AlVO4 (P63mc)

AlVO4 was derived from AlPO4 (P63mc) by replacing P by V.

The geometry is from PBE (Quantum ESPRESSO, 45 Ry cutoff) under symmetry constraints. Single-point runs followed with the hybrid HSE03 (VASP) and r2SCAN (VASP). Values from the machine-learned potential SevenNet-l3i5 follow a separate relaxation.

Computing times, on virtual CPUs of a shared server
Method | k-points | One run
PBE (Quantum ESPRESSO) | 6×6×3 | 2.6 min on 2 CPUs
r2SCAN (VASP) | 6×6×3 | not given
HSE03 (VASP) | 3×3×2 | not given
SevenNet-l3i5 | n/a | 1 s on 1 CPU
One run is the wall time to compute the 12-atom cell from scratch, at fixed geometry with those k-points, plus any analysis of its bands, orbitals and charges, which differs between methods.

{"space_group": "P63mc (No. 186)", "abc_angstrom": [5.675, 5.675, 9.256], "angles": [90, 90, 120], "sites": [["O", "6c", 0.005, 0.5025, 0.4986], ["O", "2b", 0.3333, 0.6667, 0.2523], ["Al", "2b", 0.3333, 0.6667, 0.0618], ["V", "2b", 0.3333, 0.6667, 0.4371]]}

Al has 4 O at 1.76 Å; V has 4 O at 1.71 Å.

At 0 K, SevenNet-l3i5 finds it unstable, with imaginary vibration at the zone centre (down to 35i cm⁻¹).

Property | Method and value
Band gap (eV) | PBE gives 3.32, HSE03 gives 4.49, r2SCAN gives 3.65
Formation energy (eV/atom) | PBE gives −2.651
Volume per atom (Å³) | PBE gives 21.51, SevenNet-l3i5 gives 21.72
Harmonic-mean electron mass (m_e) | PBE gives 3.005, r2SCAN gives 3.140

In PBE the gap is nearly direct; the valence edge is mainly O p; the conduction edge is mainly V d.